Relaxed structures: HfNbC2

Films of HfNbC2 with (110) faces were cut to different thicknesses. Each has the bulk's composition, and bare surfaces. Indices refer to the conventional cell of the ordered crystal (P4/mmm). On the cubic axes of the simpler crystal in which Nb and Hf aren't told apart, (110) is of the type {100}. The in-plane lattice was held at the bulk's, and all atoms relaxed.

The (110) surface of HfNbC2 (P4/mmm), 4.5 Å film, relaxed in r2SCAN (VASP):
8
Lattice="4.5366 0 0 0 4.5604 0 0 0 15.2643" pbc="T T F"
C 0 0 6.499
Hf 0 2.28 6.523
C 2.268 2.28 6.496
Nb 2.268 0 6.636
Nb 2.268 2.28 8.628
Hf 0 0 8.741
C 2.268 0 8.768
C 0 2.28 8.766

The (110) surface of HfNbC2 (P4/mmm), 4.5 Å film, relaxed in PBEsol (VASP):
8
Lattice="4.5071 0 0 0 4.5286 0 0 0 15.2643" pbc="T T F"
C 0 0 6.497
Hf 0 2.264 6.529
C 2.254 2.264 6.495
Nb 2.254 0 6.639
Nb 2.254 2.264 8.625
Hf 0 0 8.735
C 2.254 0 8.769
C 0 2.264 8.767

The (110) surface of HfNbC2 (P4/mmm), 6.8 Å film, relaxed in r2SCAN (VASP):
12
Lattice="4.5366 0 0 0 4.5604 0 0 0 17.5286" pbc="T T F"
C 0 0 6.48
Hf 0 2.28 6.536
C 2.268 2.28 6.464
Nb 2.268 0 6.663
Hf 0 0 8.764
C 2.268 0 8.764
C 0 2.28 8.764
Nb 2.268 2.28 8.764
Nb 2.268 0 10.865
C 0 0 11.048
Hf 0 2.28 10.992
C 2.268 2.28 11.065

The (110) surface of HfNbC2 (P4/mmm), 6.8 Å film, relaxed in PBEsol (VASP):
12
Lattice="4.5071 0 0 0 4.5286 0 0 0 17.5286" pbc="T T F"
C 0 0 6.486
C 2.254 2.264 6.481
Hf 0 2.264 6.554
Nb 2.254 0 6.674
Hf 0 0 8.764
C 2.254 0 8.764
C 0 2.264 8.764
Nb 2.254 2.264 8.764
Nb 2.254 0 10.855
C 0 0 11.043
Hf 0 2.264 10.975
C 2.254 2.264 11.047

The (110) surface of HfNbC2 (P4/mmm), 9.1 Å film, relaxed in r2SCAN (VASP):
16
Lattice="4.5366 0 0 0 4.5604 0 0 0 19.7929" pbc="T T F"
C 0 0 6.471
Hf 0 2.28 6.525
C 2.268 2.28 6.479
Nb 2.268 0 6.646
C 2.268 0 8.703
C 0 2.28 8.715
Hf 0 0 8.785
Nb 2.268 2.28 8.81
Nb 2.268 0 10.983
Hf 0 2.28 11.008
C 0 0 11.077
C 2.268 2.28 11.09
Nb 2.268 2.28 13.147
Hf 0 0 13.268
C 2.268 0 13.314
C 0 2.28 13.322

The (110) surface of HfNbC2 (P4/mmm), 9.1 Å film, relaxed in PBEsol (VASP):
16
Lattice="4.5071 0 0 0 4.5286 0 0 0 19.7929" pbc="T T F"
C 0 0 6.484
Hf 0 2.264 6.546
C 2.254 2.264 6.501
Nb 2.254 0 6.666
C 2.254 0 8.722
C 0 2.264 8.725
Hf 0 0 8.793
Nb 2.254 2.264 8.813
Nb 2.254 0 10.98
Hf 0 2.264 11
C 0 0 11.068
C 2.254 2.264 11.07
Nb 2.254 2.264 13.126
Hf 0 0 13.247
C 2.254 0 13.292
C 0 2.264 13.309
